Monoclinic La8Ni3MnO17 from first principles

The starting structure is that of La8Ni4O17 (C2), with the Ni on one of its sites replaced by Mn.

Method
VASP relaxed the atoms and the lattice in PBE+U, with PBE PAW potentials (O, Mn_pv, Ni_pv, La), a 520 eV cutoff, Gaussian smearing of 0.05 eV, U = 3.9 eV on Mn d, U = 6.2 eV on Ni d and 3×3×4 k-points along the computed cell's own vectors. r2SCAN was run once at that geometry, with no U, from the same starting spins. The spins are collinear and spin–orbit coupling is left out, so no moment has an orbital part. An atom's moment is the part within a sphere round it, so the atoms' moments needn't add up to the cell's. In a test, such moments on V to Ni lay typically 0.2 to 0.4 μB from measured ordered moments. In a test, a search of spin orders like the one below ended with antiparallel spins for three in four known antiferromagnets, and with parallel ones for seven in eight ferromagnets.

Computing times, on virtual CPUs of a shared server
Method | k-points | Work | Runs | Total CPU time
PBE+U (VASP) | 3×3×4 | 1 cell of 29 atoms, relaxed | 8 | 13 h
r2SCAN (VASP) | 3×3×4 | 1 cell of 29 atoms, fixed geometry | 1 | 4.3 h
A total includes any relaxation, mostly from another method's geometry, and further runs for band edges, spin states, other properties or references, whose cells and meshes can differ.

The PBE+U formation energy is against the pure elements, each relaxed by the same method but with no U on Mn or Ni. It includes the fitted corrections of Wang et al. (2021) that the Materials Project uses: −0.687 eV for each O, −1.668 eV for each Mn and −2.541 eV for each Ni. In a test on known compounds, such values lay typically 0.05 eV per atom from measured enthalpies, and over 0.18 in one case of ten. It doesn't show whether the crystal is stable against other compounds.

Structure
The crystal is monoclinic, C2 (No. 5), with a = 11.309 Å, b = 11.148 Å, c = 6.852 Å, β = 114.2°. These and the sites are of the conventional cell, and the computed one has 29 atoms.

Element | Site | Position | Spin moment in PBE+U (μB) | Spin moment in r2SCAN (μB)
O | 4c | 0.3823, 0.3686, 0.0259 | 0.04 | 0.07
O | 4c | 0.3078, 0.2124, 0.3328 | 0.03 | 0.06
O | 4c | 0.0735, 0.4960, 0.3221 | −0.05 | −0.02
O | 4c | 0.1831, 0.2673, 0.6452 | 0.04 | 0.06
O | 4c | 0.1199, 0.6159, 0.0018 | 0.00 | 0.05
O | 4c | 0.3897, 0.6203, 0.0673 | 0.05 | 0.09
O | 2b | 0, 0.8742, 1/2 | 0.00 | 0.00
O | 4c | 0.1239, 0.3739, 0.0101 | 0.00 | 0.05
O | 4c | 0.1322, 0.0183, 0.3455 | 0.04 | 0.06
Mn | 2a | 0, 0.4960, 0 | 3.24 | 3.06
Ni | 2a | 0, 0.9990, 0 | 1.77 | 1.65
Ni | 4c | 0.2525, 0.7430, 0.0137 | 1.75 | 1.62
La | 4c | 0.0709, 0.7533, 0.2860 | 0.01 | 0.00
La | 4c | 0.0856, 0.2369, 0.2799 | 0.01 | 0.01
La | 4c | 0.1813, 0.4954, 0.7168 | 0.00 | 0.00
La | 4c | 0.3215, 0.4870, 0.2827 | 0.01 | 0.00

Results
Net spin moment of the 29-atom cell: PBE+U gives 9.00 μB, r2SCAN gives 9.00 μB
Formation energy: PBE+U gives −3.091 eV/atom
Volume: PBE+U gives 13.59 Å³ per atom

In PBE+U the state given has parallel spins, and a gap at the computed k-points. Its spins started with sizes of 5 μB on Mn and 1 μB on Ni. The crystal was first relaxed from a start with parallel spins, and two other patterns of signs were then tried at that geometry. The first state is the one given. The nearest other had antiparallel spins that don't cancel, with a net moment of 1.00 μB for this cell, and lay 33 meV per atom of Mn or Ni above it. An order that wasn't tried may lie lower. The relaxation kept the symmetry of the atoms and their starting spins. Any distortions of under 0.02 Å were then averaged out.